Relaxed structures: CdZn3Se4

In CdZn3Se4, every Se atom was replaced by O or S. Each began in the structure of CdZn3Se4, and the atoms and the lattice relaxed within its symmetry.

CdZn3Se4 (Cm), relaxed in LDA (GPAW):
{"group": "Cm", "cell": {"a": 14.872, "b": 3.992, "c": 6.939, "beta": 117.63}, "sites": [["Cd", "2a", 0.4979, 0.5, 0.6654], ["Se", "2a", 0.0627, 0, 0.3814], ["Se", "2a", 0.0721, 0.5, 0.9205], ["Se", "2a", 0.3032, 0.5, 0.4725], ["Se", "2a", 0.314, 0, 0.9777], ["Zn", "2a", 0.2463, 0, 0.5814], ["Zn", "2a", 0.2546, 0.5, 0.0872], ["Zn", "2a", 0.4992, 0, 0.164]]}

CdZn3Se4 (Cm), relaxed in WC (SIESTA):
{"group": "Cm", "cell": {"a": 15.152, "b": 4.086, "c": 7.089, "beta": 117.67}, "sites": [["Cd", "2a", 0.4972, 0.5, 0.6665], ["Se", "2a", 0.062, 0, 0.3829], ["Se", "2a", 0.0718, 0.5, 0.918], ["Se", "2a", 0.3027, 0.5, 0.4716], ["Se", "2a", 0.3145, 0, 0.9777], ["Zn", "2a", 0.0006, 0.5, 0.1651], ["Zn", "2a", 0.2462, 0, 0.5816], ["Zn", "2a", 0.2552, 0.5, 0.0865]]}

CdZn3O4 (Cm), relaxed in PBEsol (VASP):
{"group": "Cm", "cell": {"a": 12.193, "b": 3.31, "c": 5.767, "beta": 117.77}, "sites": [["Cd", "2a", 0.4978, 0.5, 0.6683], ["O", "2a", 0.061, 0, 0.3737], ["O", "2a", 0.077, 0.5, 0.9329], ["O", "2a", 0.2965, 0.5, 0.4664], ["O", "2a", 0.3141, 0, 0.9746], ["Zn", "2a", 0.0014, 0.5, 0.1652], ["Zn", "2a", 0.2445, 0, 0.5795], ["Zn", "2a", 0.2578, 0.5, 0.0894]]}

CdZn3O4 (Cm), relaxed in LDA (GPAW):
{"group": "Cm", "cell": {"a": 11.988, "b": 3.243, "c": 5.657, "beta": 117.65}, "sites": [["Cd", "2a", 0.497, 0.5, 0.6677], ["O", "2a", 0.0613, 0, 0.3739], ["O", "2a", 0.0776, 0.5, 0.9335], ["O", "2a", 0.2963, 0.5, 0.4662], ["O", "2a", 0.3146, 0, 0.9748], ["Zn", "2a", 0.0013, 0.5, 0.1649], ["Zn", "2a", 0.2441, 0, 0.5797], ["Zn", "2a", 0.2578, 0.5, 0.0892]]}

CdZn3O4 (Cm), relaxed in WC (SIESTA):
{"group": "Cm", "cell": {"a": 12.139, "b": 3.311, "c": 5.765, "beta": 117.79}, "sites": [["Cd", "2a", 0.0021, 0, 0.3291], ["O", "2a", 0.1859, 0.5, 0.0269], ["O", "2a", 0.204, 0, 0.535], ["O", "2a", 0.4227, 0, 0.0666], ["O", "2a", 0.44, 0.5, 0.6257], ["Zn", "2a", 0.2411, 0, 0.9108], ["Zn", "2a", 0.256, 0.5, 0.422], ["Zn", "2a", 0.4982, 0, 0.8338]]}

CdZn3S4 (Cm), relaxed in PBEsol (VASP):
{"group": "Cm", "cell": {"a": 14.359, "b": 3.859, "c": 6.714, "beta": 117.66}, "sites": [["Cd", "2a", 0.4979, 0.5, 0.6656], ["S", "2a", 0.0626, 0, 0.3802], ["S", "2a", 0.0727, 0.5, 0.9227], ["S", "2a", 0.3022, 0.5, 0.4715], ["S", "2a", 0.3141, 0, 0.9774], ["Zn", "2a", 0.246, 0, 0.5809], ["Zn", "2a", 0.2548, 0.5, 0.0874], ["Zn", "2a", 0.4996, 0, 0.1642]]}

CdZn3S4 (Cm), relaxed in LDA (GPAW):
{"group": "Cm", "cell": {"a": 14.169, "b": 3.802, "c": 6.617, "beta": 117.63}, "sites": [["Cd", "2a", 0.4977, 0.5, 0.6653], ["S", "2a", 0.0627, 0, 0.3803], ["S", "2a", 0.0729, 0.5, 0.9228], ["S", "2a", 0.3023, 0.5, 0.4716], ["S", "2a", 0.3142, 0, 0.9775], ["Zn", "2a", 0.246, 0, 0.5811], ["Zn", "2a", 0.2548, 0.5, 0.0873], ["Zn", "2a", 0.4994, 0, 0.164]]}

CdZn3S4 (Cm), relaxed in WC (SIESTA):
{"group": "Cm", "cell": {"a": 14.417, "b": 3.881, "c": 6.746, "beta": 117.66}, "sites": [["Cd", "2a", 0.0024, 0, 0.3336], ["S", "2a", 0.1858, 0.5, 0.0227], ["S", "2a", 0.1975, 0, 0.5283], ["S", "2a", 0.4276, 0, 0.0793], ["S", "2a", 0.4378, 0.5, 0.6186], ["Zn", "2a", 0, 0.5, 0.8356], ["Zn", "2a", 0.2448, 0, 0.9127], ["Zn", "2a", 0.254, 0.5, 0.419]]}

CdZn3S4 (Cm), held on the lattice of CdZn3Se4, relaxed in PBEsol (VASP):
{"group": "Cm", "cell": {"a": 15.084, "b": 4.053, "c": 7.045, "beta": 117.66}, "sites": [["Cd", "2a", 0.0006, 0, 0.3322], ["S", "2a", 0.1866, 0.5, 0.0218], ["S", "2a", 0.1966, 0, 0.5279], ["S", "2a", 0.4292, 0, 0.0798], ["S", "2a", 0.4371, 0.5, 0.6185], ["Zn", "2a", 0.247, 0, 0.9128], ["Zn", "2a", 0.2539, 0.5, 0.4219], ["Zn", "2a", 0.499, 0, 0.8349]]}

CdZn3S4 (Cm), held on the lattice of CdZn3Se4, relaxed in LDA (GPAW):
{"group": "Cm", "cell": {"a": 14.871, "b": 3.992, "c": 6.939, "beta": 117.63}, "sites": [["Cd", "2a", 0.4992, 0.5, 0.6672], ["S", "2a", 0.063, 0, 0.3816], ["S", "2a", 0.0709, 0.5, 0.9202], ["S", "2a", 0.3036, 0.5, 0.4722], ["S", "2a", 0.3135, 0, 0.9782], ["Zn", "2a", 0.0008, 0.5, 0.1651], ["Zn", "2a", 0.2463, 0, 0.5786], ["Zn", "2a", 0.2529, 0.5, 0.087]]}

CdZn3S4 (Cm), held on the lattice of CdZn3Se4, relaxed in WC (SIESTA):
{"group": "Cm", "cell": {"a": 15.152, "b": 4.086, "c": 7.089, "beta": 117.68}, "sites": [["Cd", "2a", 0.4993, 0.5, 0.6679], ["S", "2a", 0.0626, 0, 0.3823], ["S", "2a", 0.0703, 0.5, 0.9179], ["S", "2a", 0.3038, 0.5, 0.4723], ["S", "2a", 0.3134, 0, 0.978], ["Zn", "2a", 0.0009, 0.5, 0.1653], ["Zn", "2a", 0.2465, 0, 0.5792], ["Zn", "2a", 0.2532, 0.5, 0.0871]]}
